Relaxed structures: WSi2

One point defect at a time was put into strained WSi2: Si vacancy; W-on-Si antisite; W vacancy. The perfect cell has 27 atoms. Its lattice was held, and the atoms relaxed.

A neutral Si vacancy in WSi2 (I4/mmm), under -0.5% of biaxial strain in the (001) plane, 27-atom cell, relaxed in PBEsol (GPAW):
{"group": "I4mm", "cell": {"a": 9.563, "c": 7.846}, "sites": [["Si", "2a", 0, 0, 0.3153], ["Si", "8c", 0.1592, 0.1592, 0.8369], ["Si", "8c", 0.1667, 0.1667, 0.4978], ["Si", "8d", 0, 0.3265, 0.002], ["Si", "8d", 0, 0.3338, 0.3339], ["W", "2a", 0, 0, 0.6539], ["W", "8c", 0.1715, 0.1715, 0.1703], ["W", "8d", 0, 0.3347, 0.6665]]}

A neutral W-on-Si antisite in WSi2 (I4/mmm), under -0.5% of biaxial strain in the (001) plane, 27-atom cell, relaxed in PBEsol (GPAW):
{"group": "I4mm", "cell": {"a": 9.563, "c": 7.846}, "sites": [["Si", "2a", 0, 0, 0.3342], ["Si", "8c", 0.1658, 0.1658, 0.8305], ["Si", "8c", 0.1674, 0.1674, 0.5007], ["Si", "8d", 0, 0.3313, 0.9992], ["Si", "8d", 0, 0.3347, 0.3338], ["W", "2a", 0, 0, 0.0033], ["W", "2a", 0, 0, 0.6646], ["W", "8c", 0.1689, 0.1689, 0.1699], ["W", "8d", 0, 0.3346, 0.6653]]}

A neutral W vacancy in WSi2 (I4/mmm), under -0.5% of biaxial strain in the (001) plane, 27-atom cell, relaxed in PBEsol (GPAW):
{"group": "I4/mmm", "cell": {"a": 9.563, "c": 7.846}, "sites": [["Si", "4e", 0, 0, 0.337], ["Si", "16m", 0.164, 0.164, 0.1614], ["Si", "16n", 0, 0.3322, 0.3328], ["W", "8h", 0.1658, 0.1658, 0.5], ["W", "8i", 0, 0.3342, 0]]}
